Relaxed structures: Ir

The crystal structure of Ir was changed from fcc to hcp or bcc. The composition was held, and the atoms and the lattice relaxed within each structure's symmetry.

Ir (Im-3m), spin-polarized, unstable to distortion according to a learned potential, relaxed in PBEsol (VASP):
{"group": "Im-3m", "cell": {"a": 3.08}, "sites": [["Ir", "2a", 0, 0, 0]]}

Ir (Im-3m), spin-polarized, unstable to distortion according to a learned potential, relaxed in AM05 (Quantum ESPRESSO):
{"group": "Im-3m", "cell": {"a": 3.07}, "sites": [["Ir", "2a", 0, 0, 0]]}

Ir (Im-3m), spin-polarized, unstable to distortion according to a learned potential, relaxed in r2SCAN (VASP):
{"group": "Im-3m", "cell": {"a": 3.101}, "sites": [["Ir", "2a", 0, 0, 0]]}
